Computed properties of TaNbSe5 (Pmn21)

TaNbSe5 was derived from TaNbO5 (Pmn21; itself made from Ta2O5 by substitution) by replacing O by Se.

The geometry is from PBE (VASP, 520 eV cutoff) under symmetry constraints. Single-point runs followed with the hybrid PBE0@PBE (GPAW). Values from the machine-learned potential MACE-MPA-0+D3(BJ) follow a separate relaxation.

Computing times, on virtual CPUs of a shared server
Method | k-points | One run
PBE (VASP) | 5×5×2 | not given
LAK (VASP) | 5×5×2 | not given
PBE0@PBE (GPAW) | 3×3×1 | 2.6 min on 8 CPUs
MACE-MPA-0+D3(BJ) | n/a | under 1 s on 1 CPU
One run is the wall time to compute the 14-atom cell from scratch, at fixed geometry with those k-points, plus any analysis of its bands, orbitals and charges, which differs between methods.

An atom moved by 0.8 Å as the cell relaxed, so its bonds may not be those that it was built with. The cell's proportions changed by 53% as it relaxed.

data_TaNbSe5
_symmetry_space_group_name_H-M 'Pmn21'
_symmetry_Int_Tables_number 31
_cell_length_a 4.783
_cell_length_b 7.077
_cell_length_c 15.327
_cell_angle_alpha 90
_cell_angle_beta 90
_cell_angle_gamma 90
loop_
_atom_site_label
_atom_site_fract_x
_atom_site_fract_y
_atom_site_fract_z
Se1 0 0.9505 0.3215
Se2 0 0.9694 0.6771
Se3 0 0.5828 0.1327
Se4 0 0.598 0.8653
Se5 0 0.0555 0.0015
Nb1 0 0.9171 0.8522
Ta1 0 0.9024 0.1497

At 0 K, MACE-MPA-0+D3(BJ) finds it unstable, with imaginary vibration in a supercell of 56 atoms (down to 25i cm⁻¹).

Property | PBE | PBE0@PBE | MACE-MPA-0+D3(BJ)
Band gap (eV) | 0.67 | 2.22 | n/a
Formation energy (eV/atom) | −0.479 | n/a | −0.366
Volume per atom (Å³) | 37.06 | n/a | 31.34
Harmonic-mean hole mass (m_e) | 0.66 | n/a | n/a

In PBE the gap is direct; the valence edge is mainly Se p; the conduction edge is mainly Nb d and Ta d.